Relaxed structures: PbTiO3

In PbTiO3, every Ti atom was replaced by Zr, Sn or Hf. Each began in the structure of PbTiO3, and the atoms and the lattice relaxed within its symmetry.

PbSnO3 (Pm-3m), held on the lattice of PbTiO3, relaxed in PBE (GPAW):
{"group": "Pm-3m", "cell": {"a": 3.969}, "sites": [["O", "3c", 0, 0.5, 0.5], ["Pb", "1a", 0, 0, 0], ["Sn", "1b", 0.5, 0.5, 0.5]]}
